Tetragonal Au4WO4 from first principles

Au4WO4 was modelled from Ag4WO4 (I4/m; itself made from Na4WO4 by substitution) by replacing Ag by Au.

Structure relaxed by LDA in the program VASP.

Computing times, on virtual CPUs of a shared server
Method | k-points | One run
LDA (VASP) | 8×8×8 | 3.4 min on 1 CPU
r2SCAN (VASP) | 8×8×8 | 8.1 min on 2 CPUs
One run is the wall time to compute the 9-atom cell from scratch, at fixed geometry with those k-points, plus any analysis of its bands, orbitals and charges, which differs between methods.

The cell's proportions changed by 27% as it relaxed. A machine-learned potential finds that this structure, once disturbed, distorts and gains at least 48 meV per atom. The density of states is a broadened average over interpolated bands, and can be 20% or more from the value at the Fermi level itself.

The crystal is tetragonal (I4/mmm). Its primitive cell in fractional coordinates:
a, b, c = 5.604, 5.604, 5.604 Å; α, β, γ = 105.94°, 105.94°, 116.8°
O 0.722 0 0.722
O 0 0.722 0.722
O 0 0.278 0.278
O 0.278 0 0.278
Au 0.2362 0.5 0.7362
Au 0.5 0.2362 0.7362
Au 0.5 0.7638 0.2638
Au 0.7638 0.5 0.2638
W 0 0 0

Property | LDA
Formation energy (eV/atom) | −0.547
Volume per atom (Å³) | 14.87
Density of states at E_F (states/eV per atom) | 0.44

It has no band gap in LDA. The machine-learned potential MACE-MPA-0 has no result, as it relaxes the crystal to another structure.